Crystal record: Hf4TiNbN6 (P3m1)

The starting structure is that of HfN (Fm-3m), with 1/6 of the Hf replaced by Nb and 1/6 of the Hf replaced by Ti in one ordered arrangement.

Method
The geometry is from r2SCAN (VASP, 520 eV cutoff) under symmetry constraints. Values from the machine-learned potential PET-OMat-S follow a separate relaxation.

Computing times, on virtual CPUs of a shared Intel Xeon server
Method | k-points | One run
r2SCAN (VASP) | 13×13×2 | not given
r2SCAN (GPAW) | 13×13×2 | 11 min on 8 CPUs
LAK (VASP) | 13×13×2 | not given
PET-OMat-S | n/a | under 1 s on 1 CPU
One run is the wall time to compute the 12-atom cell from scratch, at fixed geometry with those k-points, plus any analysis of its bands, orbitals and charges, which differs between methods.

The density of states is a broadened average over interpolated bands, and can be 20% or more from the value at the Fermi level itself. The k-mesh alone can make changes of about 3% in the density of states, so its trend here is hardly resolved.

Structure
data_Hf4TiNbN6
_symmetry_space_group_name_H-M 'P3m1'
_symmetry_Int_Tables_number 156
_cell_length_a 3.158
_cell_length_b 3.158
_cell_length_c 15.387
_cell_angle_alpha 90
_cell_angle_beta 90
_cell_angle_gamma 120
loop_
_atom_site_label
_atom_site_fract_x
_atom_site_fract_y
_atom_site_fract_z
N1 0.6667 0.3333 0.0844
N2 0 0 0.2494
N3 0.3333 0.6667 0.423
N4 0.6667 0.3333 0.5856
N5 0 0 0.7447
N6 0.3333 0.6667 0.9123
Ti1 0.3333 0.6667 0.6668
Nb1 0.6667 0.3333 0.3359
Hf1 0 0 0.9981
Hf2 0.3333 0.6667 0.1702
Hf3 0 0 0.5034
Hf4 0.6667 0.3333 0.8261

Properties
Property | r2SCAN | PET-OMat-S
Formation energy (eV/atom) | −1.853 | −1.663
Volume per atom (Å³) | 11.08 | 11.24
Bulk modulus (GPa) | n/a | 258
Density of states within 0.4 eV of E_F (states/eV per atom) | 0.32 | n/a

It has no band gap in r2SCAN, and the states at the Fermi level are mainly Hf d, Ti d and Nb d.

Stability
At 0 K, PET-OMat-S finds it unstable, with imaginary vibration in a supercell of 48 atoms (down to 167i cm⁻¹).